Relaxed structures: CdSb

Films of CdSb with (010) faces were cut to different thicknesses. Each has the bulk's composition, and bare surfaces. The in-plane lattice was held at the bulk's, and all atoms relaxed.

CdSb (Pbca), relaxed in LDA (VASP):
{"group": "Pbca", "cell": {"a": 6.388, "b": 8.158, "c": 8.469}, "sites": [["Cd", "8c", 0.0444, 0.6167, 0.868], ["Sb", "8c", 0.1396, 0.0767, 0.1052]]}

The (010) surface of CdSb (Pbca), 4.1 Å film, relaxed in LDA (VASP):
8
Lattice="8.4693 0 0 0 6.3878 0 0 0 14.9057" pbc="T T F"
Sb 0.383 0.832 6.337
Sb 3.852 4.025 6.337
Cd 2.929 0.418 7.256
Cd 1.306 3.612 7.256
Cd 7.164 2.776 7.649
Cd 5.54 5.97 7.649
Sb 4.618 2.362 8.569
Sb 8.086 5.556 8.569

The (010) surface of CdSb (Pbca), 8.2 Å film, relaxed in LDA (VASP):
16
Lattice="8.4693 0 0 0 6.3878 0 0 0 18.9844" pbc="T T F"
Sb 0.966 1.029 6.53
Sb 3.269 4.223 6.53
Cd 7.452 2.794 7.306
Cd 5.252 5.988 7.306
Sb 4.84 2.373 8.007
Sb 7.864 5.566 8.007
Cd 2.716 0.193 8.536
Cd 1.518 3.387 8.536
Cd 6.951 0.193 10.449
Cd 5.753 3.387 10.449
Sb 0.605 2.373 10.977
Sb 3.629 5.566 10.977
Cd 3.217 2.794 11.678
Cd 1.017 5.988 11.678
Sb 5.2 1.029 12.455
Sb 7.504 4.223 12.455

The (010) surface of CdSb (Pbca), 12.2 Å film, relaxed in LDA (VASP):
24
Lattice="8.4693 0 0 0 6.3878 0 0 0 23.0631" pbc="T T F"
Sb 0.927 0.883 6.466
Sb 3.308 4.077 6.466
Cd 7.446 2.636 7.351
Cd 5.258 5.83 7.351
Sb 4.831 2.248 8.032
Sb 7.873 5.442 8.032
Cd 2.69 0.082 8.457
Cd 1.545 3.275 8.457
Cd 7.421 0.265 10.494
Cd 5.283 3.459 10.494
Sb 0.938 2.295 10.992
Sb 3.297 5.489 10.992
Sb 5.172 0.899 12.071
Sb 7.532 4.093 12.071
Cd 3.186 2.929 12.569
Cd 1.048 6.123 12.569
Cd 6.924 3.112 14.606
Cd 5.779 6.306 14.606
Sb 0.596 0.946 15.032
Sb 3.639 4.14 15.032
Cd 3.212 0.558 15.713
Cd 1.023 3.752 15.713
Sb 5.162 2.311 16.597
Sb 7.542 5.505 16.597
